Crystal record: MgCdGa4O8 (F-43m)

The starting structure is that of CdGa2O4 (Fd-3m), with 1/2 of the Cd replaced by Mg in one ordered arrangement.

PBEsol: plane-wave DFT (VASP), gave the structure
HSE06@PBE: hybrid DFT (GPAW), at the PBEsol geometry
MACE-MPA-0: machine-learned potential, relaxed for itself

Computing times, on virtual CPUs of a shared server
Method | k-points | One run
PBEsol (VASP) | 6×6×6 | not given
HSE06@PBE (GPAW) | 3×3×3 | 96 s on 4 CPUs
MACE-MPA-0 | n/a | 1 s on 1 CPU
One run is the wall time to compute the 14-atom cell from scratch, at fixed geometry with those k-points, plus any analysis of its bands, orbitals and charges, which differs between methods.

Property | PBEsol | HSE06@PBE | MACE-MPA-0
Band gap (eV) | 2.29 | 3.88 | n/a
Formation energy (eV/atom) | −1.982 | n/a | −2.028
Volume per atom (Å³) | 11.01 | n/a | 11.35
Bulk modulus (GPa) | 174 | n/a | 155
Harmonic-mean electron mass (m_e) | 0.240 | n/a | n/a
Shear modulus (GPa) | 65 | n/a | 62
Debye temperature from elasticity (K) | 498 | n/a | 491
Highest TO phonon at Γ (cm⁻¹) | 731 | n/a | 701

In PBEsol the gap is nearly direct; the valence edge is mainly O p; the conduction edge is mainly Ga s and O s. The tight-binding model GFN1-xTB disagrees on the shear modulus, giving 31 GPa.

At 0 K, PBEsol finds no imaginary vibration at the zone centre.

{"space_group": "F-43m (No. 216)", "abc_angstrom": [8.511, 8.511, 8.511], "angles": [90, 90, 90], "sites": [["O", "16e", 0.1073, 0.1073, 0.8927], ["O", "16e", 0.1368, 0.1368, 0.3632], ["Mg", "4b", 0, 0, 0.5], ["Ga", "16e", 0.1255, 0.1255, 0.1255], ["Cd", "4d", 0.25, 0.25, 0.75]]}

Mg has 4 O at 2.02 Å; Cd has 4 O at 2.10 Å; Ga has 6 O at 1.99 to 2.03 Å.